Relaxed structures: Si4C

The amount of Sb in Si4C was varied, by putting it in place of one Si atom (site 5 of 5) in cells of 50, 20 and 10 atoms. In each cell the atoms and the lattice relaxed.

Sb substituting for Si (site 5 of 5) in Si4C (I-4m2), 2.5% Sb, relaxed in r2SCAN (VASP):
{"group": "I-4", "cell": {"a": 7.909, "c": 25.476}, "sites": [["C", "4f", 0, 0.5, 0.1534], ["C", "8g", 0.0996, 0.8017, 0.8477], ["C", "8g", 0.1017, 0.8018, 0.6524], ["Sb", "2d", 0, 0.5, 0.75], ["Si", "2b", 0, 0, 0.5], ["Si", "4e", 0, 0, 0.1123], ["Si", "4e", 0, 0, 0.3074], ["Si", "4f", 0, 0.5, 0.5565], ["Si", "8g", 0.0976, 0.7995, 0.2504], ["Si", "8g", 0.0979, 0.3018, 0.3868], ["Si", "8g", 0.0999, 0.2997, 0.6133], ["Si", "8g", 0.0999, 0.7985, 0.0561], ["Si", "8g", 0.1004, 0.2998, 0.1928], ["Si", "8g", 0.1004, 0.3001, 0.9997], ["Si", "8g", 0.1005, 0.7998, 0.4438], ["Si", "8g", 0.1079, 0.2844, 0.8117]]}

Sb substituting for Si (site 5 of 5) in Si4C (I-4m2), 2.5% Sb, relaxed in PBEsol (VASP):
{"group": "I-4", "cell": {"a": 7.878, "c": 25.49}, "sites": [["C", "4f", 0, 0.5, 0.1536], ["C", "8g", 0.1001, 0.8018, 0.8476], ["C", "8g", 0.1014, 0.8021, 0.6525], ["Sb", "2d", 0, 0.5, 0.75], ["Si", "2b", 0, 0, 0.5], ["Si", "4e", 0, 0, 0.113], ["Si", "4e", 0, 0, 0.308], ["Si", "4f", 0, 0.5, 0.557], ["Si", "8g", 0.0976, 0.7995, 0.2505], ["Si", "8g", 0.0978, 0.3018, 0.386], ["Si", "8g", 0.1, 0.7984, 0.0564], ["Si", "8g", 0.1001, 0.2993, 0.6141], ["Si", "8g", 0.1002, 0.3002, 0.9996], ["Si", "8g", 0.1002, 0.2996, 0.1923], ["Si", "8g", 0.1005, 0.7996, 0.4436], ["Si", "8g", 0.1083, 0.2836, 0.8122]]}

Sb substituting for Si (site 5 of 5) in Si4C (I-4m2), 2.5% Sb, relaxed in LDA (CP2K):
{"group": "I-4", "cell": {"a": 7.808, "c": 25.289}, "sites": [["C", "4f", 0, 0.5, 0.1535], ["C", "8g", 0.0999, 0.8015, 0.8476], ["C", "8g", 0.1014, 0.8018, 0.6524], ["Sb", "2d", 0, 0.5, 0.75], ["Si", "2b", 0, 0, 0.5], ["Si", "4e", 0, 0, 0.1127], ["Si", "4e", 0, 0, 0.3078], ["Si", "4f", 0, 0.5, 0.5567], ["Si", "8g", 0.0974, 0.7994, 0.2504], ["Si", "8g", 0.098, 0.3017, 0.3864], ["Si", "8g", 0.0999, 0.7985, 0.0562], ["Si", "8g", 0.1, 0.2994, 0.6137], ["Si", "8g", 0.1003, 0.3001, 0.9997], ["Si", "8g", 0.1004, 0.7997, 0.4437], ["Si", "8g", 0.1004, 0.2998, 0.1924], ["Si", "8g", 0.1081, 0.284, 0.8119]]}

Sb substituting for Si (site 5 of 5) in Si4C (I-4m2), 6.25% Sb, relaxed in r2SCAN (VASP):
{"group": "C222", "cell": {"a": 5.028, "b": 25.679, "c": 5.027}, "sites": [["C", "4g", 0, 0.099, 0], ["C", "4h", 0, 0.401, 0.5], ["Sb", "2b", 0, 0.5, 0], ["Si", "2d", 0, 0, 0.5], ["Si", "4g", 0, 0.3053, 0], ["Si", "4h", 0, 0.1941, 0.5], ["Si", "4k", 0.25, 0.25, 0.2512], ["Si", "8l", 0.2322, 0.0626, 0.2678], ["Si", "8l", 0.2492, 0.3618, 0.7512]]}

Sb substituting for Si (site 5 of 5) in Si4C (I-4m2), 6.25% Sb, relaxed in PBEsol (VASP):
{"group": "C222", "cell": {"a": 5.01, "b": 25.673, "c": 5.01}, "sites": [["C", "4g", 0, 0.0989, 0], ["C", "4h", 0, 0.4012, 0.5], ["Sb", "2d", 0, 0, 0.5], ["Si", "2b", 0, 0.5, 0], ["Si", "4g", 0, 0.3064, 0], ["Si", "4h", 0, 0.1946, 0.5], ["Si", "4k", 0.25, 0.25, 0.2477], ["Si", "8l", 0.2319, 0.437, 0.2318], ["Si", "8l", 0.2487, 0.1375, 0.7481]]}

Sb substituting for Si (site 5 of 5) in Si4C (I-4m2), 6.25% Sb, relaxed in LDA (CP2K):
{"group": "C222", "cell": {"a": 4.963, "b": 25.471, "c": 4.963}, "sites": [["C", "4g", 0, 0.0987, 0], ["C", "4h", 0, 0.4012, 0.5], ["Sb", "2b", 0, 0.5, 0], ["Si", "2d", 0, 0, 0.5], ["Si", "4g", 0, 0.3053, 0], ["Si", "4h", 0, 0.1938, 0.5], ["Si", "4k", 0.25, 0.25, 0.252], ["Si", "8l", 0.2324, 0.0627, 0.2677], ["Si", "8l", 0.2488, 0.3622, 0.7517]]}

Sb substituting for Si (site 5 of 5) in Si4C (I-4m2), 12.5% Sb, relaxed in r2SCAN (VASP):
10
Lattice="0 -3.5993 0 -3.5993 0 0 1.7996 -1.7996 -12.9864" pbc="T T T"
Si -1.8 -3.599 -11.569
Si -1.8 -1.8 -10.142
C 0 -1.8 -9.139
Si 0 -3.599 -8.283
Sb -1.8 -3.599 -6.493
Si -1.8 -1.8 -4.703
C 0 -1.8 -3.848
Si 0 -3.599 -2.845
Si -1.8 -3.599 -1.417
Si -1.8 -1.8 0

Sb substituting for Si (site 5 of 5) in Si4C (I-4m2), 12.5% Sb, relaxed in PBEsol (VASP):
10
Lattice="0 -3.5911 0 -3.5911 0 0 1.7955 -1.7955 -12.937" pbc="T T T"
Si -1.796 -3.591 -11.516
Si -1.796 -1.796 -10.08
C 0 -1.796 -9.099
Si 0 -3.591 -8.262
Sb -1.796 -3.591 -6.468
Si -1.796 -1.796 -4.675
C 0 -1.796 -3.838
Si 0 -3.591 -2.857
Si -1.796 -3.591 -1.421
Si -1.796 -1.796 0

Sb substituting for Si (site 5 of 5) in Si4C (I-4m2), 12.5% Sb, relaxed in LDA (CP2K):
10
Lattice="0 -3.5602 0 -3.5602 0 0 1.7801 -1.7801 -12.8189" pbc="T T T"
Si -1.78 -3.56 -11.413
Si -1.78 -1.78 -9.993
C 0 -1.78 -9.013
Si 0 -3.56 -8.177
Sb -1.78 -3.56 -6.409
Si -1.78 -1.78 -4.642
C 0 -1.78 -3.806
Si 0 -3.56 -2.826
Si -1.78 -3.56 -1.406
Si -1.78 -1.78 0
